Relaxed structures: Mg2SiO4

A uniaxial stress strained Mg2SiO4 along [001]. Positive strain is tensile. The atoms and the rest of the lattice relaxed, so that the only stress is the imposed one.

Mg2SiO4 (Fd-3m), -1% uniaxial strain along [001], relaxed in PBEsol (VASP):
{"group": "I4_1/amd", "origin": 2, "cell": {"a": 5.726, "c": 7.996}, "sites": [["Mg", "8c", 0, 0, 0], ["O", "16h", 0, 0.0103, 0.2557], ["Si", "4b", 0, 0.25, 0.375]]}

Mg2SiO4 (Fd-3m), +1% uniaxial strain along [001], relaxed in PBEsol (VASP):
{"group": "I4_1/amd", "origin": 2, "cell": {"a": 5.697, "c": 8.158}, "sites": [["Mg", "8c", 0, 0, 0], ["O", "16h", 0, 0.0112, 0.2552], ["Si", "4b", 0, 0.25, 0.375]]}

Mg2SiO4 (Fd-3m), +2% uniaxial strain along [001], relaxed in PBEsol (VASP):
{"group": "I4_1/amd", "origin": 2, "cell": {"a": 5.684, "c": 8.239}, "sites": [["Mg", "8c", 0, 0, 0], ["O", "16h", 0, 0.0116, 0.2552], ["Si", "4b", 0, 0.25, 0.375]]}

Mg2SiO4 (Fd-3m), +2% uniaxial strain along [001], other dimensions held, relaxed in PBEsol (VASP):
{"group": "I4_1/amd", "origin": 2, "cell": {"a": 5.711, "c": 8.239}, "sites": [["Mg", "8c", 0, 0, 0], ["O", "16h", 0, 0.0117, 0.2555], ["Si", "4b", 0, 0.25, 0.375]]}
